LiLuS2 (P-3m1)

This crystal was derived from LiYS2 (P-3m1) by replacing Y by Lu.

Method
Structure relaxed by HSE06 in the program VASP. Also run on that structure: SCAN (GPAW). Relaxed separately: r2SCAN (VASP) and the machine-learned potential SevenNet-0.

Computing times, on virtual CPUs of a shared Intel Xeon server
Method | k-points | One run
HSE06 (VASP) | 6×6×4 | not given
r2SCAN (VASP) | 9×9×5 | not given
SCAN (GPAW) | 9×9×5 | 3.1 min on 2 CPUs
TASK (VASP) | 9×9×5 | not given
SCAN0 (VASP) | 5×5×3 | not given
SevenNet-0 | n/a | under 1 s on 1 CPU
One run is the wall time to compute the 4-atom cell from scratch, at fixed geometry with those k-points, plus any analysis of its bands, orbitals and charges, which differs between methods. Semilocal runs correct the energies, forces and stresses of HSE06 (VASP) for a coarse k-mesh, and a single run's time leaves them out.

The formation energy's elemental references include the S8 molecule.

Structure
The crystal is trigonal (P-3m1). Its primitive cell in extended XYZ format, in Å:
4
Lattice="3.7829 0 0 -1.8915 3.2761 0 0 0 6.3867" pbc="T T T"
Li 0 0 0
S 0 2.184 1.631
S 1.891 1.092 4.756
Lu 0 0 3.193

Stability
At 0 K, PBEsol in the program VASP finds no imaginary vibration at the zone centre, though SevenNet-0 finds it unstable, with imaginary vibration at the zone centre (down to 50i cm⁻¹).

Properties
Band gap (eV): HSE06 gives 2.96, r2SCAN gives 2.34, SCAN gives 2.35
Formation energy (eV/atom): HSE06 gives −1.963, r2SCAN gives −2.065, SevenNet-0 gives −1.819
Volume per atom (Å³): HSE06 gives 19.79, r2SCAN gives 19.61, SevenNet-0 gives 19.95
Bulk modulus (GPa): SevenNet-0 gives 45
Harmonic-mean electron mass (m_e): r2SCAN gives 0.556
Harmonic-mean hole mass (m_e): r2SCAN gives 0.52

In HSE06 the gap is indirect; the valence edge is mainly S p; the conduction edge is mainly Lu d. SCAN0 typically makes a semiconductor's gap 0.7 eV too wide. The hybrid SCAN0 in the program VASP disagrees on the band gap, giving 3.90 eV.

Experiment
A sample of this composition has been made, with a cell that fits R-3m (quoted by Havlák et al., 2015).